TaPbSeS (C2/m)

This crystal was modelled from TaSnSe2 (P63/mmc) by replacing Sn by Pb, then replacing 50% of the Se by S in an ordered pattern.

Our DFT code relaxed the cell in r2SCAN, with our DFT code's soft PAW datasets, plane waves to 500 eV, Gaussian smearing of 0.1 eV. A copy was also relaxed with PBEsol (our DFT code) and the machine-learned potential MACE-MPA-0.

Computing times, on virtual CPUs of a shared AMD EPYC server
Method | k-points | One run
r2SCAN (our DFT code) | 10×10×10 | 1.9 min on 12 CPUs
r2SCAN (VASP) | 10×10×10 | not given
PBEsol (our DFT code) | 10×10×10 | 3.8 min on 6 CPUs
MACE-MPA-0 | n/a | under 1 s on 1 CPU
One run is the wall time to compute the 16-atom cell from scratch, at fixed geometry with those k-points, plus any analysis of its bands, orbitals and charges, which differs between methods.

The formation energy's elemental references include the S8 molecule. The density of states is a broadened average over interpolated bands, and can be 20% or more from the value at the Fermi level itself.

data_TaPbSeS
_symmetry_space_group_name_H-M 'C2/m'
_symmetry_Int_Tables_number 12
_cell_length_a 37.302
_cell_length_b 3.417
_cell_length_c 5.895
_cell_angle_alpha 90
_cell_angle_beta 98.97
_cell_angle_gamma 90
loop_
_atom_site_label
_atom_site_fract_x
_atom_site_fract_y
_atom_site_fract_z
S1 0.0836 0 0.0803
Se1 0.4195 0 0.4217
S2 0.3346 0 0.337
Se2 0.1717 0 0.1658
Pb1 0 0 0
Pb2 0 0.5 0.5
Pb3 0.2555 0 0.2554
Ta1 0.3748 0 0.0379
Ta2 0.1253 0 0.4484

Property | Method and value
Formation energy (eV/atom) | r2SCAN gives −0.897, PBEsol gives −0.820, MACE-MPA-0 gives −0.768
Volume per atom (Å³) | r2SCAN gives 23.20, PBEsol gives 22.46, MACE-MPA-0 gives 23.62
Bulk modulus (GPa) | MACE-MPA-0 gives 61
Density of states within 0.4 eV of E_F (states/eV per atom) | r2SCAN gives 0.35, PBEsol gives 0.36

It has no band gap in r2SCAN.

At 0 K, MACE-MPA-0 finds no imaginary vibration in a supercell of 32 atoms. Its r2SCAN energy of mixing from TaPbSe2 and TaPbS2 in the P63/mmc structure is +5 meV/atom.